Relaxed structures: GaPO4

In GaPO4, a fraction x of the P atoms was replaced by As. Every composition used one cell of 18 atoms with 3 of these sites, and the atoms and the lattice relaxed.

GaPO4 (P3121), relaxed in PBEsol (VASP):
{"group": "P3_121", "cell": {"a": 4.924, "c": 11.107}, "sites": [["Ga", "3b", 0, 0.4567, "1/6"], ["O", "6c", 0.0892, 0.682, 0.7749], ["O", "6c", 0.1348, 0.7264, 0.2948], ["P", "3a", 0, 0.4569, "2/3"]]}

Ga3AsP2O12 (C2), relaxed in PBEsol (VASP):
{"group": "C2", "cell": {"a": 8.651, "b": 4.912, "c": 11.234, "beta": 90.11}, "sites": [["As", "2a", 0, 0.4504, 0], ["Ga", "2b", 0, 0.4568, 0.5], ["Ga", "4c", 0.2271, 0.7735, 0.1714], ["O", "4c", 0.0383, 0.6478, 0.1214], ["O", "4c", 0.072, 0.664, 0.6235], ["O", "4c", 0.1493, 0.2418, 0.961], ["O", "4c", 0.1545, 0.2467, 0.4395], ["O", "4c", 0.2067, 0.076, 0.6997], ["O", "4c", 0.2081, 0.1213, 0.2258], ["P", "4c", 0.2299, 0.7754, 0.6641]]}

Ga3As2PO12 (C2), relaxed in PBEsol (VASP):
{"group": "C2", "cell": {"a": 8.554, "b": 5.024, "c": 11.362, "beta": 90.05}, "sites": [["As", "4c", 0.2237, 0.7716, 0.6692], ["Ga", "2b", 0, 0.4495, 0.5], ["Ga", "4c", 0.2273, 0.7732, 0.1621], ["O", "4c", 0.0444, 0.6468, 0.6327], ["O", "4c", 0.0451, 0.6343, 0.1058], ["O", "4c", 0.1366, 0.276, 0.9624], ["O", "4c", 0.1628, 0.2365, 0.4536], ["O", "4c", 0.1925, 0.1139, 0.2137], ["O", "4c", 0.1943, 0.0946, 0.7094], ["P", "2a", 0, 0.4568, 0]]}

GaAsO4 (P3121), relaxed in PBEsol (VASP):
{"group": "P3_121", "cell": {"a": 5.005, "c": 11.492}, "sites": [["As", "3a", 0, 0.4486, "2/3"], ["Ga", "3b", 0, 0.4504, "1/6"], ["O", "6c", 0.0761, 0.6814, 0.7854], ["O", "6c", 0.0953, 0.7005, 0.2957]]}

GaAsO4 (P3121), relaxed in r2SCAN (VASP):
{"group": "P3_121", "cell": {"a": 5.003, "c": 11.473}, "sites": [["As", "3a", 0, 0.4479, "2/3"], ["Ga", "3b", 0, 0.4502, "1/6"], ["O", "6c", 0.0778, 0.6809, 0.7841], ["O", "6c", 0.0983, 0.7028, 0.2954]]}
